Orthorhombic CsSc2F7 from first principles

The starting structure is a calculated one, made by putting other elements into a structure from the Materials Project or the Crystallography Open Database and relaxing it with the learned potential PET-OMat.

Method
Structure relaxed by r2SCAN in our DFT code. Also run on that structure: the hybrid HSE06 (our DFT code). Relaxed separately: PBEsol (our DFT code).

Computing times, on virtual CPUs of a shared AMD EPYC server
Method | k-points | One run
r2SCAN (our DFT code) | 5×5×6 | 41 s on 1 CPU
PBEsol (our DFT code) | 5×5×6 | 24 s on 1 CPU
rSCAN (GPAW) | 5×5×6 | not given
TASK (VASP) | 5×5×6 | not given
HSE06 (our DFT code) | 3×3×4 | 44 s on 1 CPU
DD-RSH-CAM (our DFT code) | 3×3×4 | 61 s on 1 CPU
HSE06+BSE (VASP) | 3×3×5 | not given
One run is the wall time to compute the 10-atom cell from scratch, at fixed geometry with those k-points, plus any analysis of its bands, orbitals and charges, which differs between methods. One run of DD-RSH-CAM (our DFT code) leaves out the run for its permittivity. The time of a method with +BSE in its name includes its semilocal bands and screening, but not the run whose gap it borrows.

Structure
The crystal is orthorhombic (Cmmm). Its primitive cell in JSON:
{"lattice_angstrom": [[3.2561, -5.5479, 0.0], [3.2561, 5.5479, 0.0], [0.0, 0.0, 4.1158]], "species": ["F", "F", "F", "F", "F", "F", "F", "Sc", "Sc", "Cs"], "fractional": [[0.5, 0.5, 0.5], [0.6948, 0.3052, 0.0], [0.3052, 0.6948, 0.0], [0.0387, 0.3418, 0.5], [0.9613, 0.6582, 0.5], [0.3418, 0.0387, 0.5], [0.6582, 0.9613, 0.5], [0.69, 0.31, 0.5], [0.31, 0.69, 0.5], [0.0, 0.0, 0.0]]}

Stability
At 0 K, r2SCAN finds no imaginary vibration at the zone centre.

Properties
Band gap (eV): r2SCAN gives 6.18, HSE06 gives 7.93, PBEsol gives 5.56
Formation energy (eV/atom): r2SCAN gives −4.058, PBEsol gives −3.769
Volume per atom (Å³): r2SCAN gives 14.87, PBEsol gives 14.70
Mean static permittivity: r2SCAN gives 9.1, PBEsol gives 10.0
Bulk modulus (GPa): PBEsol gives 82

In r2SCAN the gap is indirect; the valence edge is mainly F p; the conduction edge is mainly Sc d. The hybrid DD-RSH-CAM in our DFT code disagrees on the band gap, giving 12.12 eV. Excitons were added by the Bethe-Salpeter equation (HSE06+BSE, in VASP), on PBEsol bands moved rigidly to the gap of HSE06. In tests, such excitons' binding energies lay up to 35% above those of published calculations. The ions are held still. In a polar crystal their screening weakens the real binding, at times severalfold if it is well under 1 eV. The equation's k-mesh and limited bands can put its refractive index 5% off, or 10% near the absorption edge. HSE06's gap is often 1 to 3 eV too narrow in a wide-gap crystal, and about 1 eV in a thin film, which puts the excitons too low by as much, and an index up to 15% too high. In HSE06+BSE, the lowest direct exciton's binding energy is 2.11 eV, the lowest bright exciton's energy is 6.27 eV and the mean refractive index at 589 nm is 1.66. The binding energy counts from the smallest direct gap, and that exciton is dark or weak.